Relaxed structures: Ag4Ga4S6TeSe

The amount of Mg in Ag4Ga4S6TeSe was varied, by putting it in place of one Ga atom (site 3 of 4) in cells of 32 and 16 atoms. In each cell the atoms and the lattice relaxed.

Mg substituting for Ga (site 3 of 4) in Ag4Ga4S6TeSe (P1), 12.5% Mg, spin-polarized, relaxed in PBE (VASP):
32
Lattice="-2.8458 5.7918 5.2325 -6.1941 -8.682 -0.1266 3.3577 -8.6849 5.3547" pbc="T T T"
S -4.006 -7.961 1.379
Ga -5.705 -6.555 1.949
Ga 0.395 -3.708 2.024
S -1.475 -4.966 2.617
S -1.403 0.879 2.619
Ga -3.362 -3.703 3.148
Mg -3.296 -9.482 3.172
S -5.215 -10.96 3.596
S -5.143 -5.108 3.703
S 1.107 -8.015 3.805
Ag -7.064 -3.534 4.452
Ag -0.662 -12.178 4.581
Ag -0.839 -6.479 4.624
Ag -0.713 -0.614 4.585
Te -2.864 -13.738 5.205
Se -2.854 3.43 5.238
Se -2.821 -8.111 5.285
Te -2.856 -2.247 5.278
Ag -4.974 -12.062 5.845
Ag -4.81 -6.468 5.906
Ag -5.037 -0.621 5.867
Ag 1.358 -9.346 6.006
S -6.793 -7.975 6.64
S -0.562 -10.88 6.807
S -0.472 -5.124 6.827
Ga -2.35 -9.401 7.24
Ga -2.277 -3.77 7.356
S -4.255 -10.655 7.838
S -4.143 -4.967 7.837
Ga -6.193 -9.464 8.35
Ga 0.078 -6.572 8.572
S -1.699 -8.008 9.014

Mg substituting for Ga (site 3 of 4) in Ag4Ga4S6TeSe (P1), 25% Mg, relaxed in PBE (VASP):
16
Lattice="6.2103 -2.8888 0.1339 3.3775 2.907 5.3628 -2.86 -5.8166 5.2371" pbc="T T T"
S 4.947 -2.073 2.754
Mg 2.944 -0.796 3.31
S 1.045 -2.291 3.778
Ag 5.565 -3.522 4.741
Te 3.343 -5.096 5.364
Se 3.357 0.571 5.444
Ag 1.201 -3.459 5.968
Ag 7.598 -0.633 6.176
S -0.534 -5.077 6.733
S 5.615 -2.178 6.922
Ga 3.771 -0.758 7.403
Ga 3.91 -6.639 7.455
S 1.887 -2.036 7.985
Ga 6.182 -3.693 8.622
S 4.423 -5.118 9.183
Ag 2.462 -3.59 9.996
